Crystal record: Mo3Fe3B (Fd-3m)

The starting structure is that of W3Mn3C (Fd-3m), with Mn replaced by Fe, W replaced by Mo, and C replaced by B.

Method
VASP relaxed the atoms and the lattice in PBE, with PBE PAW potentials (B, Fe_pv, Mo_pv), a 520 eV cutoff, Gaussian smearing of 0.1 eV and 4×4×4 k-points along the computed cell's own vectors. The spins are collinear and spin–orbit coupling is left out, so no moment has an orbital part. An atom's moment is the part within a sphere round it, so the atoms' moments needn't add up to the cell's. In a test, such moments on V to Ni lay typically 0.2 to 0.4 μB from measured ordered moments. In a test, a search of spin orders like the one below ended with antiparallel spins for three in four known antiferromagnets, and with parallel ones for seven in eight ferromagnets.

Computing times, on virtual CPUs of a shared Intel Xeon server
Method | k-points | Work | Runs | Total CPU time
PBE (VASP) | 4×4×4 | 1 cell of 28 atoms, relaxed | 6 | 22 h
A total includes any relaxation, mostly from another method's geometry, and further runs for band edges, spin states, other properties or references, whose cells and meshes can differ.

The PBE formation energy is against the pure elements, each relaxed by the same method, and has no fitted corrections. In a test on known compounds, such values lay typically 0.05 eV per atom from measured enthalpies, and over 0.18 in one case of ten. It doesn't show whether the crystal is stable against other compounds.

Structure
The crystal is cubic (Fd-3m). Its 28-atom cell in fractional coordinates:
a, b, c = 7.861, 7.861, 7.861 Å; α, β, γ = 60°, 60°, 60°
B 0.625 0.625 0.625
B 0.625 0.625 0.125
B 0.125 0.625 0.625
B 0.625 0.125 0.625
Fe 0.125 0.125 0.125
Fe 0.3271 0.3271 0.0186
Fe 0.0186 0.3271 0.3271
Fe 0.9229 0.2314 0.9229
Fe 0.2314 0.9229 0.9229
Fe 0.9229 0.9229 0.9229
Fe 0.9229 0.9229 0.2314
Fe 0.3271 0.0186 0.3271
Fe 0.625 0.125 0.125
Fe 0.125 0.125 0.625
Fe 0.125 0.625 0.125
Fe 0.3271 0.3271 0.3271
Mo 0.7064 0.2936 0.7064
Mo 0.2936 0.7064 0.2936
Mo 0.5436 0.9564 0.5436
Mo 0.5436 0.9564 0.9564
Mo 0.9564 0.5436 0.5436
Mo 0.9564 0.5436 0.9564
Mo 0.2936 0.2936 0.7064
Mo 0.5436 0.5436 0.9564
Mo 0.7064 0.7064 0.2936
Mo 0.7064 0.2936 0.2936
Mo 0.9564 0.9564 0.5436
Mo 0.2936 0.7064 0.7064

Spin moments in μB, in the same order of atoms:
PBE: 0.00 0.00 0.00 0.00 0.04 0.37 0.37 0.37 0.37 −0.98 0.37 0.37 −0.01 −0.01 −0.01 −0.98 0.01 −0.02 0.01 −0.02 0.01 −0.02 −0.02 0.01 0.01 −0.02 −0.02 0.01

Results
Net spin moment of the 28-atom cell: PBE gives 0.21 μB
Formation energy: PBE gives −0.041 eV/atom
Volume: PBE gives 12.27 Å³ per atom

In PBE the state given has antiparallel spins that don't cancel, and no gap or one of under 0.1 eV. Its spins started with sizes of 3 μB on Fe. The crystal was first relaxed from a start with parallel spins, and two other patterns of signs were then tried at that geometry. The lower lay 1 meV per atom of Fe below the first state, so it was relaxed in its turn and is the one given. The first had no atom with a moment of 0.1 μB or more, with a net moment of 0.00 μB for this cell. So small a difference leaves the true order open. The relaxation kept the symmetry of the atoms and their starting spins. Any distortions of under 0.02 Å were then averaged out.